ScPd2ZnGa2 (P-3m1)

This crystal was modelled from ScPd2AgGa2 (P-3m1) by replacing Ag by Zn.

How was it computed?
We optimised the atoms and lattice with plane-wave r2SCAN in our DFT code, keeping the symmetry. For comparison we relaxed it with PBEsol (our DFT code), the machine-learned potential PET-OMat-S and r2SCAN+D3(BJ) (our DFT code).

Computing times, on virtual CPUs of a shared AMD EPYC server
Method | k-points | One run
r2SCAN (our DFT code) | 10×10×7 | 44 s on 1 CPU
r2SCAN (GPAW) | 10×10×7 | not given
PBEsol (our DFT code) | 10×10×7 | 35 s on 1 CPU
r2SCAN+D3(BJ) (our DFT code) | 10×10×7 | 36 s on 1 CPU
HSE06 (our DFT code) | 8×8×6 | 1.9 min on 4 CPUs
PET-OMat-S | n/a | under 1 s on 1 CPU
PBEsol+DMFT (w2dynamics) | 12×12×8 | not given
One run is the wall time to compute the 6-atom cell from scratch, at fixed geometry with those k-points, plus any analysis of its bands, orbitals and charges, which differs between methods. DMFT's k-points and times are for primitive cells, which can have fewer atoms, and one run covers its bands and all the iterations of its loop.

A machine-learned potential finds that this structure, once disturbed, distorts and gains at least 15 meV per atom. The density of states is a broadened average over interpolated bands, and can be 20% or more from the value at the Fermi level itself.

What does the calculation predict?
Method | Formation energy (eV/atom) | Volume per atom (Å³) | Density of states at E_F (states/eV per atom) | Highest phonon at Γ (cm⁻¹)
r2SCAN | −0.647 | 16.02 | 0.48 | n/a
PBEsol | −0.648 | 15.64 | 0.53 | 231
PET-OMat-S | −0.622 | 16.39 | n/a | 232
r2SCAN+D3(BJ) | −0.660 | 15.66 | 0.48 | n/a

It has no band gap in r2SCAN. It has none in HSE06 either. Dynamical mean-field theory (PBEsol+DMFT in w2dynamics; U = 5.1 eV and J = 0.7 eV on Pd d) describes the paramagnet at 600 K. Such results depend on U and J. The paramagnet is a Fermi liquid. It has a mass enhancement of 1.0 and no large unscreened d moment.

What is known of its stability?
At 0 K, PET-OMat-S finds almost no stiffness against one strain.

Where are the atoms?
The crystal is trigonal (P-3m1). Its primitive cell in POSCAR format:
ScPd2ZnGa2
1.0
4.3294 0 0
-2.1647 3.7494 0
0 0 5.9218
Sc Ga Pd Zn
1 2 2 1
Direct
0 0 0
0.3333 0.6667 0.7462
0.6667 0.3333 0.2538
0.3333 0.6667 0.2924
0.6667 0.3333 0.7076
0 0 0.5